Relaxed structures: PtAgCuAl3

In PtAgCuAl3, one Cu atom in 4 was replaced by Mn, Fe or Zn. All runs used one cell of 24 atoms, in which the atoms and the lattice relaxed.

PtAgCuAl3 (Pmm2), relaxed in PBEsol:
{"group": "Pmm2", "cell": {"a": 4.126, "b": 4.135, "c": 5.948}, "sites": [["Ag", "1b", 0, 0.5, 0.7723], ["Al", "1b", 0, 0.5, 0.2466], ["Al", "1c", 0.5, 0, 0.2399], ["Al", "1c", 0.5, 0, 0.7483], ["Cu", "1a", 0, 0, 0.0147], ["Pt", "1d", 0.5, 0.5, 0.4782]]}

Mn substituting for Cu in PtAgCuAl3 (Pmm2), 1 in 4, spin-polarized, relaxed in r2SCAN:
{"group": "Imm2", "cell": {"a": 8.266, "b": 8.421, "c": 11.956}, "sites": [["Ag", "4c", 0.2318, 0.5, 0.3809], ["Ag", "4c", 0.2481, 0, 0.3872], ["Al", "4c", 0.2491, 0, 0.1284], ["Al", "4c", 0.2497, 0.5, 0.1274], ["Al", "4d", 0, 0.2418, 0.3765], ["Al", "4d", 0, 0.2475, 0.1185], ["Al", "4d", 0, 0.2493, 0.6201], ["Al", "4d", 0, 0.2732, 0.8696], ["Cu", "2a", 0, 0, 0.5118], ["Cu", "2b", 0, 0.5, 0.0116], ["Cu", "2b", 0, 0.5, 0.5141], ["Mn", "2a", 0, 0, 0.9867], ["Pt", "8e", 0.2491, 0.2502, 0.2396]]}

Mn substituting for Cu in PtAgCuAl3 (Pmm2), 1 in 4, spin-polarized, relaxed in PBEsol:
{"group": "Imm2", "cell": {"a": 8.209, "b": 8.341, "c": 11.927}, "sites": [["Ag", "4c", 0.2392, 0.5, 0.6171], ["Ag", "4c", 0.25, 0.5, 0.114], ["Al", "4c", 0.2444, 0, 0.8745], ["Al", "4c", 0.2492, 0.5, 0.8738], ["Al", "4d", 0, 0.2423, 0.8827], ["Al", "4d", 0, 0.2457, 0.6236], ["Al", "4d", 0, 0.2508, 0.3801], ["Al", "4d", 0, 0.2599, 0.1267], ["Cu", "2a", 0, 0, 0.49], ["Cu", "2b", 0, 0.5, 0.4883], ["Cu", "2b", 0, 0.5, 0.9895], ["Mn", "2a", 0, 0, 0.0073], ["Pt", "8e", 0.2496, 0.2506, 0.76]]}

Fe substituting for Cu in PtAgCuAl3 (Pmm2), 1 in 4, spin-polarized, relaxed in r2SCAN:
{"group": "Imm2", "cell": {"a": 8.271, "b": 8.318, "c": 11.965}, "sites": [["Ag", "4c", 0.2446, 0.5, 0.615], ["Ag", "4c", 0.2493, 0.5, 0.114], ["Al", "4c", 0.2458, 0, 0.8751], ["Al", "4c", 0.2496, 0.5, 0.8755], ["Al", "4d", 0, 0.2458, 0.88], ["Al", "4d", 0, 0.2481, 0.6257], ["Al", "4d", 0, 0.2507, 0.3808], ["Al", "4d", 0, 0.2536, 0.1259], ["Cu", "2a", 0, 0, 0.4918], ["Cu", "2b", 0, 0.5, 0.4903], ["Cu", "2b", 0, 0.5, 0.9908], ["Fe", "2a", 0, 0, 0.9995], ["Pt", "8e", 0.2492, 0.2491, 0.261]]}

Fe substituting for Cu in PtAgCuAl3 (Pmm2), 1 in 4, spin-polarized, relaxed in PBEsol:
{"group": "Imm2", "cell": {"a": 8.224, "b": 8.24, "c": 11.932}, "sites": [["Ag", "4d", 0, 0.2518, 0.3876], ["Ag", "4d", 0, 0.2535, 0.8852], ["Al", "4c", 0.2381, 0, 0.118], ["Al", "4c", 0.2442, 0, 0.8768], ["Al", "4c", 0.2477, 0.5, 0.1204], ["Al", "4c", 0.249, 0, 0.374], ["Al", "4d", 0, 0.2405, 0.1197], ["Al", "4d", 0, 0.2508, 0.625], ["Cu", "2a", 0, 0, 0.5088], ["Cu", "2b", 0, 0.5, 0.0081], ["Cu", "2b", 0, 0.5, 0.5104], ["Fe", "2a", 0, 0, 0.0012], ["Pt", "8e", 0.249, 0.2504, 0.2396]]}

Zn substituting for Cu in PtAgCuAl3 (Pmm2), 1 in 4, relaxed in r2SCAN:
{"group": "Imm2", "cell": {"a": 8.321, "b": 8.333, "c": 11.955}, "sites": [["Ag", "4c", 0.247, 0, 0.6143], ["Ag", "4c", 0.2491, 0.5, 0.6136], ["Al", "4c", 0.2432, 0, 0.3722], ["Al", "4c", 0.2492, 0.5, 0.376], ["Al", "4d", 0, 0.2399, 0.1301], ["Al", "4d", 0, 0.244, 0.8779], ["Al", "4d", 0, 0.2507, 0.6259], ["Al", "4d", 0, 0.2512, 0.3806], ["Cu", "2a", 0, 0, 0.4915], ["Cu", "2a", 0, 0, 0.9923], ["Cu", "2b", 0, 0.5, 0.4921], ["Pt", "8e", 0.2498, 0.2495, 0.7614], ["Zn", "2b", 0, 0.5, 0.9971]]}

Zn substituting for Cu in PtAgCuAl3 (Pmm2), 1 in 4, relaxed in PBEsol:
{"group": "Imm2", "cell": {"a": 8.292, "b": 8.308, "c": 11.905}, "sites": [["Ag", "4c", 0.247, 0, 0.6144], ["Ag", "4c", 0.2492, 0.5, 0.6142], ["Al", "4c", 0.2435, 0, 0.3722], ["Al", "4c", 0.2492, 0.5, 0.3767], ["Al", "4d", 0, 0.2394, 0.1296], ["Al", "4d", 0, 0.2442, 0.878], ["Al", "4d", 0, 0.2505, 0.6254], ["Al", "4d", 0, 0.2514, 0.3805], ["Cu", "2a", 0, 0, 0.4916], ["Cu", "2a", 0, 0, 0.9927], ["Cu", "2b", 0, 0.5, 0.4927], ["Pt", "8e", 0.2498, 0.2491, 0.7609], ["Zn", "2b", 0, 0.5, 0.9974]]}
